Relaxed structures from a DFT study of Sn on Ti's site in TiO2 (I41/amd)

They can include metastable forms and reference structures, such as a clean host or a free molecule. Learned potentials proposed many of the starting structures, and made any amorphous part.

A periodic cell (O48SnTi23, charge +1, net moment 1 μB), relaxed in DD-RSH-CAM:
72
Lattice="0 0 9.58 -7.5551 7.5551 0 -9.4438 -1.8888 4.79" pbc="T T T"
Ti -3.805 2.84 1.206
Ti -7.549 6.574 1.226
O -5.684 2.838 1.649
O -9.447 6.63 1.628
O -7.586 2.794 3.18
O -3.8 2.841 3.193
O -11.336 6.635 3.167
O -7.555 6.648 3.156
Ti -9.454 3.059 3.511
Ti -5.657 -0.945 3.604
Ti -5.67 2.821 3.615
Ti -9.454 6.696 3.583
O -9.444 0.944 3.804
O -5.67 0.94 4.036
O -1.915 0.97 4.041
O -13.217 4.721 4.019
O -5.697 4.717 4.021
O -9.438 4.805 3.984
O -9.435 -1.002 5.46
O -9.455 2.892 5.461
O -5.657 -0.949 5.565
O -13.241 2.838 5.564
O -5.646 2.832 5.569
O -9.456 6.622 5.566
Sn -9.444 0.944 6.005
Ti -5.64 0.937 5.998
Ti -1.893 0.956 6.004
Ti -13.222 4.721 5.989
Ti -5.664 4.715 5.99
Ti -9.451 4.758 6.017
O -3.76 0.944 6.438
O -15.109 4.715 6.423
O -11.335 4.735 6.421
O -7.553 4.71 6.419
O -11.394 0.949 6.453
O -7.495 0.944 6.453
O -9.443 4.675 7.946
O -9.442 0.941 8.034
O -5.642 0.93 7.982
O -1.858 0.975 7.97
O -13.22 4.717 7.96
O -5.662 4.689 7.958
Ti -7.517 0.911 8.44
Ti -11.375 0.976 8.439
Ti -3.776 0.954 8.404
Ti -7.544 4.635 8.371
Ti -15.1 4.702 8.387
Ti -11.343 4.742 8.388
O -7.521 -0.958 8.827
O -11.356 2.844 8.827
O -7.522 2.806 8.831
O -3.765 2.835 8.827
O -7.557 6.526 8.773
O -11.294 6.614 8.811
O -7.572 0.933 10.378
O -3.808 0.946 10.359
O -11.325 0.957 10.378
O -15.095 4.706 10.355
O -11.358 4.738 10.354
O -7.548 4.711 10.356
Ti -7.533 -0.967 10.777
Ti -7.552 2.822 10.793
Ti -11.353 2.855 10.777
Ti -11.335 6.618 10.781
O -9.438 -1.033 11.17
O -5.671 -0.952 11.217
O -13.218 2.847 11.218
O -9.451 2.93 11.17
O -7.567 -0.941 12.756
O -11.319 2.822 12.755
Ti -9.434 -1.172 13.09
Ti -13.23 2.833 13.183

A periodic cell (O48SnTi23, charge +1, net moment 1 μB), relaxed in HSE06:
72
Lattice="0 0 9.58 -7.5551 7.5551 0 -9.4438 -1.8888 4.79" pbc="T T T"
Ti -3.81 2.841 1.168
Ti -7.546 6.581 1.189
O -5.675 2.846 1.61
O -9.442 6.586 1.609
O -3.854 2.823 3.213
O -7.579 2.856 3.152
O -11.327 6.648 3.173
O -7.55 6.608 3.16
Ti -9.479 2.867 3.542
Ti -5.646 -0.955 3.589
Ti -5.753 2.844 3.604
Ti -9.43 6.609 3.572
O -9.439 0.944 3.937
O -5.706 0.944 4.021
O -1.829 0.971 3.992
O -13.215 4.721 4.002
O -9.452 4.739 3.982
O -5.687 4.725 4.007
O -9.445 -1.013 5.537
O -9.448 2.903 5.537
O -9.448 6.63 5.544
O -5.662 -0.947 5.562
O -13.235 2.835 5.563
O -5.686 2.834 5.568
Sn -9.443 0.946 5.972
Ti -5.632 0.936 5.958
Ti -1.878 0.941 5.971
Ti -13.221 4.721 5.983
Ti -5.675 4.72 5.981
Ti -9.452 4.752 5.981
O -3.769 0.937 6.4
O -15.104 4.709 6.405
O -11.339 4.746 6.404
O -7.557 4.759 6.401
O -7.498 0.936 6.501
O -11.39 0.954 6.5
O -1.863 0.913 7.942
O -9.446 4.712 7.949
O -5.587 0.949 8.004
O -13.22 4.716 7.965
O -5.67 4.674 7.964
O -9.444 0.945 8.162
Ti -3.691 0.934 8.396
Ti -15.109 4.711 8.374
Ti -11.333 4.734 8.373
Ti -7.567 4.728 8.364
Ti -7.343 0.935 8.459
Ti -11.543 0.956 8.459
O -7.577 -0.937 8.788
O -11.303 2.825 8.789
O -7.603 2.807 8.783
O -3.727 2.834 8.811
O -11.3 6.607 8.797
O -7.538 6.594 8.773
O -11.347 4.719 10.349
O -7.557 4.703 10.337
O -11.425 0.95 10.391
O -7.473 0.938 10.391
O -3.768 0.943 10.357
O -15.105 4.725 10.351
Ti -7.53 -0.967 10.776
Ti -7.565 2.835 10.76
Ti -11.357 2.852 10.777
Ti -11.324 6.61 10.772
O -5.649 -0.959 11.191
O -9.431 -0.919 11.17
O -9.458 2.82 11.17
O -13.241 2.86 11.192
O -7.54 -0.98 12.735
O -11.345 2.854 12.735
Ti -9.408 -0.972 13.12
Ti -13.242 2.845 13.167
